SiGeP2O (P21)

This crystal was built from Si2N2O (Cmc21) by replacing 50% of the Si by Ge in an ordered pattern, then replacing N by P.

r2SCAN: meta-GGA DFT (VASP), gave the structure
HSE06@PBE: hybrid DFT (GPAW), at the r2SCAN geometry
PBEsol: plane-wave DFT (VASP), relaxed for itself
SevenNet-l3i5: machine-learned potential, relaxed for itself

Computing times, on virtual CPUs of a shared server
Method | k-points | One run
r2SCAN (VASP) | 5×4×4 | not given
PBEsol (VASP) | 5×4×4 | not given
rSCAN (VASP) | 5×4×4 | not given
HSE06@PBE (GPAW) | 3×3×3 | 1.9 min on 4 CPUs
SevenNet-l3i5 | n/a | under 1 s on 1 CPU
One run is the wall time to compute the 10-atom cell from scratch, at fixed geometry with those k-points, plus any analysis of its bands, orbitals and charges, which differs between methods.

The formation energy's elemental references include orthorhombic P.

Monoclinic, P21 (No. 4), with a = 5.971 Å, b = 5.940 Å, c = 6.046 Å, β = 116.7°
P 2a (0.024, 0.655, 1/3), 2a (0.349, 0.637, 0.025)
O 2a (0.261, 0.181, 0.244)
Ge 2a (0.006, 0.263, 0.316)
Si 2a (0.318, 0.257, 0.013)

Si has 1 O at 1.64 and 3 P at 2.22 to 2.26 Å; Ge has 1 O at 1.83 and 3 P at 2.30 to 2.33 Å.

Property | r2SCAN | HSE06@PBE | PBEsol | SevenNet-l3i5
Band gap (eV) | 1.50 | 1.96 | 0.99 | n/a
Formation energy (eV/atom) | −0.648 | n/a | −0.605 | −0.589
Volume per atom (Å³) | 19.16 | n/a | 18.51 | 18.30
Bulk modulus (GPa) | n/a | n/a | n/a | 24
Harmonic-mean electron mass (m_e) | 0.427 | n/a | 0.363 | n/a
Harmonic-mean hole mass (m_e) | 0.76 | n/a | 0.65 | n/a

In r2SCAN the gap is indirect; the valence edge is mainly P p.

At 0 K, SevenNet-l3i5 finds no imaginary vibration in a supercell of 80 atoms.